Relaxed structures: MoS2

In MoS2, one Mo atom in 8 was replaced by Fe, Ta or W. All runs used one cell of 24 atoms, in which the atoms and the lattice relaxed.

W substituting for Mo in MoS2 (P63/mmc), 1 in 8, relaxed in PBE+D3(BJ) (GPAW):
{"group": "P-6m2", "cell": {"a": 6.299, "c": 12.077}, "sites": [["Mo", "1d", "1/3", "2/3", 0.5], ["Mo", "3j", 0.0009, 0.5005, 0], ["Mo", "3k", 0.3334, 0.1667, 0.5], ["S", "2g", 0, 0, 0.3704], ["S", "2h", "1/3", "2/3", 0.1299], ["S", "6n", 0, 0.5, 0.3703], ["S", "6n", 0.3333, 0.1667, 0.1299], ["W", "1a", 0, 0, 0]]}
